Tetragonal HgZnSe2 from first principles

The starting structure is a calculated one from the Alexandria database (agm002905440).

Method
Our DFT code relaxed the cell in HSE06, with our DFT code's soft PAW datasets, plane waves to 420 eV, Gaussian smearing of 0.02 eV. That geometry also served for r2SCAN+SOC (our DFT code). A copy was also relaxed with r2SCAN (our DFT code) and the machine-learned potential MACE-MPA-0.

Computing times, on virtual CPUs of a shared AMD EPYC server
Method | k-points | One run
HSE06 (our DFT code) | 6×6×6 | 85 s on 8 CPUs
HSE06 (VASP) | 3×3×3 | not given
r2SCAN (our DFT code) | 6×6×6 | 80 s on 1 CPU
r2SCAN+SOC (our DFT code) | 6×6×6 | 2.1 min on 4 CPUs
N12-SX (VASP) | 4×4×4 | not given
MACE-MPA-0 | n/a | under 1 s on 1 CPU
One run is the wall time to compute the 8-atom cell from scratch, at fixed geometry with those k-points, plus any analysis of its bands, orbitals and charges, which differs between methods. Semilocal runs correct the energies, forces and stresses of HSE06 (VASP) for a coarse k-mesh, and a single run's time leaves them out.

Structure
The crystal is tetragonal (I-42d). Its primitive cell in fractional coordinates:
a, b, c = 7.24, 7.24, 7.24 Å; α, β, γ = 131.48°, 131.48°, 71.05°
Zn 0.25 0.75 0.5
Zn 0.5 0.5 0
Se 0.5971 0.625 0.4721
Se 0.375 0.8471 0.9721
Se 0.1529 0.125 0.5279
Se 0.875 0.4029 0.0279
Hg 0.75 0.25 0.5
Hg 0 0 0

Zn has 4 Se at 2.48 Å; Hg has 4 Se at 2.67 Å.

Properties
Property | Method and value
Band gap (eV) | HSE06 gives 0.94, r2SCAN gives 0.44, r2SCAN+SOC gives 0.34
Formation energy (eV/atom) | HSE06 gives −0.588, r2SCAN gives −0.544, MACE-MPA-0 gives −0.460
Volume per atom (Å³) | HSE06 gives 26.07, r2SCAN gives 25.84, MACE-MPA-0 gives 27.04
Bulk modulus (GPa) | MACE-MPA-0 gives 47
Harmonic-mean electron mass (m_e) | r2SCAN gives 0.045
Harmonic-mean hole mass (m_e) | r2SCAN gives 0.14

In HSE06 the gap is direct; the valence edge is mainly Se p; the conduction edge is mainly Se s, Hg s and Zn s. Local-orbital PBEsol in the program GPAW disagrees on the band gap, giving 0.00 eV. LDA in the program VASP disagrees on the band gap, giving 0.00 eV.

Stability
At 0 K, PBEsol in our DFT code finds no imaginary vibration at the zone centre.